Computed properties of WNb3SSe7 (P3m1)

WNb3SSe7 was modelled from WMo3SSe7 (P3m1; itself made from MoSe2 by substitution) by replacing Mo by Nb.

How was it computed?
The geometry is from r2SCAN+D3(BJ) (our DFT code, 500 eV cutoff) under symmetry constraints. Single-point runs followed with the hybrid HSE06+D3(BJ) (VASP).

Computing times, on virtual CPUs of a shared Intel Xeon server
Method | k-points | One run
r2SCAN+D3(BJ) (our DFT code) | 11×11×1 | 2.5 min on 2 CPUs
HLE17 (VASP) | 11×11×1 | not given
r2SCAN+D3(BJ)-ATM+SOC (our DFT code) | 11×11×1 | 5.7 min on 6 CPUs
HSE06+D3(BJ) (VASP) | 10×10×1 | not given
One run is the wall time to compute the 12-atom cell from scratch, at fixed geometry with those k-points, plus any analysis of its bands, orbitals and charges, which differs between methods. HSE06+D3(BJ) (VASP) takes its exact exchange from every second k-point along each axis.

The formation energy's elemental references include the S8 molecule. HSE06+D3(BJ) tends to make a metal's bands too wide and its moments too large, so a GGA is often nearer to measurement. The density of states is a broadened average over interpolated bands, and can be 20% or more from the value at the Fermi level itself.

Where are the atoms?
{"space_group": "P3m1 (No. 156)", "abc_angstrom": [3.401, 3.401, 25.702], "angles": [90, 90, 120], "sites": [["S", "1b", 0.3333, 0.6667, 0.1886], ["Se", "1a", 0, 0, 0.438], ["Se", "1a", 0, 0, 0.3071], ["Se", "1b", 0.3333, 0.6667, 0.0639], ["Se", "1a", 0, 0, 0.9412], ["Se", "1b", 0.3333, 0.6667, 0.6874], ["Se", "1a", 0, 0, 0.8103], ["Se", "1b", 0.3333, 0.6667, 0.5608], ["Nb", "1b", 0.3333, 0.6667, 0.3725], ["Nb", "1a", 0, 0, 0.1304], ["Nb", "1b", 0.3333, 0.6667, 0.8758], ["W", "1a", 0, 0, 0.6241]]}

What does the calculation predict?
Method | Formation energy (eV/atom) | Volume per atom (Å³) | Density of states within 0.4 eV of E_F (states/eV per atom)
r2SCAN+D3(BJ) | −0.916 | 21.45 | 0.56
HSE06+D3(BJ) | n/a | n/a | 0.45

It has no band gap in r2SCAN+D3(BJ), and the states at the Fermi level are mainly Nb d. It has none in HSE06+D3(BJ) either. The tight-binding model GFN1-xTB disagrees on the volume per atom, giving 17.81 Å³.

What is known of its stability?
At 0 K, r2SCAN+D3(BJ) finds no imaginary vibration at the zone centre.